Computed properties of Mo2GeSn (P3m1)

This crystal was modelled from Si2GeSn (P3m1; itself made from Si by substitution) by replacing Si by Mo.

We optimised the atoms and lattice with plane-wave PBE in VASP, keeping the symmetry. For comparison we relaxed it with the machine-learned potential SevenNet-l3i5.

Computing times, on virtual CPUs of a shared server
Method | k-points | One run
PBE (VASP) | 10×10×5 | 72 s on 1 CPU
SevenNet-l3i5 | n/a | under 1 s on 1 CPU
One run is the wall time to compute the 4-atom cell from scratch, at fixed geometry with those k-points, plus any analysis of its bands, orbitals and charges, which differs between methods.

An atom moved by 0.9 Å as the cell relaxed, so its bonds may not be those that it was built with. The cell's proportions changed by 23% as it relaxed. A machine-learned potential finds that this structure, once disturbed, distorts and gains at least 392 meV per atom. The density of states is a broadened average over interpolated bands, and can be 20% or more from the value at the Fermi level itself. The Fermi velocity is from interpolated bands, which at times puts it 10 to 20% too low.

The crystal is trigonal (P3m1). Its primitive cell in POSCAR format:
Mo2GeSn
1.0
4.123 0 0
-2.0615 -3.5706 0
0 0 -5.6068
Mo Ge Sn
2 1 1
Direct
0.3333 0.6667 0.5932
0.6667 0.3333 0.3905
0.3333 0.6667 0.1357
0.6667 0.3333 0.8807

Property | Method and value
Formation energy (eV/atom) | PBE gives 0.442, SevenNet-l3i5 gives 0.322
Volume per atom (Å³) | PBE gives 20.63, SevenNet-l3i5 gives 20.66
Density of states at E_F (states/eV per atom) | PBE gives 0.41
Mean Fermi velocity (10⁵ m/s) | PBE gives 3.5

It has no band gap in PBE, and the states at the Fermi level are mainly Mo d.

At 0 K, SevenNet-l3i5 finds it unstable against strain. In PBE it is unstable against its elements.